Relaxed structures: WPd2Ag

The amount of Au in WPd2Ag was varied, by putting it in place of one Ag atom in cells of 32 and 16 atoms. In each cell the atoms and the lattice relaxed.

WPd2Ag (P4/mmm), relaxed in r2SCAN:
{"group": "P4/mmm", "cell": {"a": 2.795, "c": 7.951}, "sites": [["Ag", "1b", 0, 0, 0.5], ["Pd", "2h", 0.5, 0.5, 0.2366], ["W", "1a", 0, 0, 0]]}

WPd2Ag (P4/mmm), relaxed in PBEsol:
{"group": "P4/mmm", "cell": {"a": 2.78, "c": 7.858}, "sites": [["Ag", "1b", 0, 0, 0.5], ["Pd", "2h", 0.5, 0.5, 0.2379], ["W", "1a", 0, 0, 0]]}

WPd2Ag (P4/mmm), relaxed in r2SCAN+SOC:
{"group": "P4/mmm", "cell": {"a": 2.794, "c": 7.958}, "sites": [["Ag", "1b", 0, 0, 0.5], ["Pd", "2h", 0.5, 0.5, 0.2368], ["W", "1a", 0, 0, 0]]}

WPd2Ag (P4/mmm), relaxed in HISS:
{"group": "P4/mmm", "cell": {"a": 2.779, "c": 8.011}, "sites": [["Ag", "1b", 0, 0, 0.5], ["Pd", "2h", 0.5, 0.5, 0.235], ["W", "1a", 0, 0, 0]]}

WPd2Ag (P4/mmm), relaxed in HSE06:
{"group": "P4/mmm", "cell": {"a": 2.785, "c": 8.013}, "sites": [["Ag", "1b", 0, 0, 0.5], ["Pd", "2h", 0.5, 0.5, 0.2351], ["W", "1a", 0, 0, 0]]}

Au substituting for Ag in WPd2Ag (P4/mmm), 12.5% Au, relaxed in r2SCAN:
{"group": "I4/mmm", "cell": {"a": 7.883, "c": 16.011}, "sites": [["Ag", "2b", 0, 0, 0.5], ["Ag", "4c", 0, 0.5, 0], ["Ag", "8h", 0.2492, 0.2492, 0.5], ["Au", "2a", 0, 0, 0], ["Pd", "16n", 0, 0.2495, 0.1319], ["Pd", "16n", 0, 0.2503, 0.3683], ["W", "4d", 0, 0.5, 0.25], ["W", "4e", 0, 0, 0.251], ["W", "8f", 0.25, 0.25, 0.25]]}

Au substituting for Ag in WPd2Ag (P4/mmm), 12.5% Au, relaxed in PBEsol:
{"group": "I4/mmm", "cell": {"a": 7.845, "c": 15.815}, "sites": [["Ag", "2b", 0, 0, 0.5], ["Ag", "4c", 0, 0.5, 0], ["Ag", "8h", 0.2493, 0.2493, 0.5], ["Au", "2a", 0, 0, 0], ["Pd", "16n", 0, 0.2495, 0.1312], ["Pd", "16n", 0, 0.2503, 0.3689], ["W", "4d", 0, 0.5, 0.25], ["W", "4e", 0, 0, 0.2508], ["W", "8f", 0.25, 0.25, 0.25]]}

Au substituting for Ag in WPd2Ag (P4/mmm), 12.5% Au, relaxed in r2SCAN+SOC:
{"group": "I4/mmm", "cell": {"a": 7.887, "c": 15.983}, "sites": [["Ag", "2b", 0, 0, 0.5], ["Ag", "4c", 0, 0.5, 0], ["Ag", "8h", 0.2494, 0.2494, 0.5], ["Au", "2a", 0, 0, 0], ["Pd", "16n", 0, 0.2493, 0.1317], ["Pd", "16n", 0, 0.2503, 0.3684], ["W", "4d", 0, 0.5, 0.25], ["W", "4e", 0, 0, 0.251], ["W", "8f", 0.25, 0.25, 0.25]]}

Au substituting for Ag in WPd2Ag (P4/mmm), 12.5% Au, relaxed in HSE06:
{"group": "I4/mmm", "cell": {"a": 7.886, "c": 15.997}, "sites": [["Ag", "2b", 0, 0, 0.5], ["Ag", "4c", 0, 0.5, 0], ["Ag", "8h", 0.2495, 0.2495, 0.5], ["Au", "2a", 0, 0, 0], ["Pd", "16n", 0, 0.2493, 0.1326], ["Pd", "16n", 0, 0.2503, 0.3674], ["W", "4d", 0, 0.5, 0.25], ["W", "4e", 0, 0, 0.251], ["W", "8f", 0.25, 0.25, 0.25]]}

Au substituting for Ag in WPd2Ag (P4/mmm), 25% Au, relaxed in r2SCAN:
{"group": "I4/mmm", "cell": {"a": 5.566, "c": 16.079}, "sites": [["Ag", "2b", 0, 0, 0.5], ["Ag", "4c", 0, 0.5, 0], ["Au", "2a", 0, 0, 0], ["Pd", "16m", 0.2494, 0.2494, 0.1318], ["W", "4d", 0, 0.5, 0.25], ["W", "4e", 0, 0, 0.2515]]}

Au substituting for Ag in WPd2Ag (P4/mmm), 25% Au, relaxed in PBEsol:
{"group": "I4/mmm", "cell": {"a": 5.542, "c": 15.858}, "sites": [["Ag", "2b", 0, 0, 0.5], ["Ag", "4c", 0, 0.5, 0], ["Au", "2a", 0, 0, 0], ["Pd", "16m", 0.2494, 0.2494, 0.1311], ["W", "4d", 0, 0.5, 0.25], ["W", "4e", 0, 0, 0.2512]]}

Au substituting for Ag in WPd2Ag (P4/mmm), 25% Au, relaxed in r2SCAN+SOC:
{"group": "I4/mmm", "cell": {"a": 5.569, "c": 16.048}, "sites": [["Ag", "2b", 0, 0, 0.5], ["Ag", "4c", 0, 0.5, 0], ["Au", "2a", 0, 0, 0], ["Pd", "16m", 0.2492, 0.2492, 0.1316], ["W", "4d", 0, 0.5, 0.25], ["W", "4e", 0, 0, 0.2515]]}

Au substituting for Ag in WPd2Ag (P4/mmm), 25% Au, relaxed in HISS:
{"group": "I4/mmm", "cell": {"a": 5.549, "c": 16.085}, "sites": [["Ag", "2b", 0, 0, 0.5], ["Ag", "4c", 0, 0.5, 0], ["Au", "2a", 0, 0, 0], ["Pd", "16m", 0.2493, 0.2493, 0.1324], ["W", "4d", 0, 0.5, 0.25], ["W", "4e", 0, 0, 0.2515]]}

Au substituting for Ag in WPd2Ag (P4/mmm), 25% Au, relaxed in HSE06:
{"group": "I4/mmm", "cell": {"a": 5.566, "c": 16.062}, "sites": [["Ag", "2b", 0, 0, 0.5], ["Ag", "4c", 0, 0.5, 0], ["Au", "2a", 0, 0, 0], ["Pd", "16m", 0.2493, 0.2493, 0.1324], ["W", "4d", 0, 0.5, 0.25], ["W", "4e", 0, 0, 0.2515]]}
